Trigonal HfVC from first principles

HfVC was derived from TaVC (P3m1; itself made from Ta2C by substitution) by replacing Ta by Hf.

How was it computed?
VASP relaxed the cell in PBE, with PBE PAW potentials (C, V_sv, Hf_pv), a 520 eV cutoff, Gaussian smearing of 0.1 eV. A copy was also relaxed with the machine-learned potential MACE-MPA-0 and r2SCAN (VASP).

Computing times, on virtual CPUs of a shared server
Method | k-points | One run
PBE (VASP) | 14×14×8 | 2.6 min on 1 CPU
r2SCAN (VASP) | 14×14×8 | 2.7 min on 2 CPUs
MACE-MPA-0 | n/a | under 1 s on 1 CPU
One run is the wall time to compute the 3-atom cell from scratch, at fixed geometry with those k-points, plus any analysis of its bands, orbitals and charges, which differs between methods.

The density of states is a broadened average over interpolated bands, and can be 20% or more from the value at the Fermi level itself. The formation energy's elemental references include diamond-cubic C. The spins were started parallel, and another order may lie lower.

Where are the atoms?
The crystal is trigonal (P3m1). Its primitive cell in POSCAR format:
HfVC
1.0
3.1012 0 0
-1.5506 -2.6857 0
0 0 -4.9125
C V Hf
1 1 1
Direct
0 0 0.0241
0.3333 0.6667 0.234
0.6667 0.3333 0.742

What does the calculation predict?
Formation energy (eV/atom): PBE gives −0.479, MACE-MPA-0 gives −0.482, r2SCAN gives −0.572
Spin moment per atom (μB): PBE gives 0.18, r2SCAN gives 0.24
Volume per atom (Å³): PBE gives 13.64, MACE-MPA-0 gives 13.49, r2SCAN gives 13.50
Bulk modulus (GPa): MACE-MPA-0 gives 150
Density of states at E_F (states/eV per atom): PBE gives 0.97, r2SCAN gives 0.57

It has no band gap in PBE, and the states at the Fermi level are mainly V d and Hf d. In ABINIT, PBE gives a density of states at E_F of 0.88 states/eV per atom. All-electron PBEsol in the program FLEUR disagrees on the spin moment per atom, giving 0.00 μB.

What is known of its stability?
At 0 K, MACE-MPA-0 finds no imaginary vibration in a supercell of 24 atoms.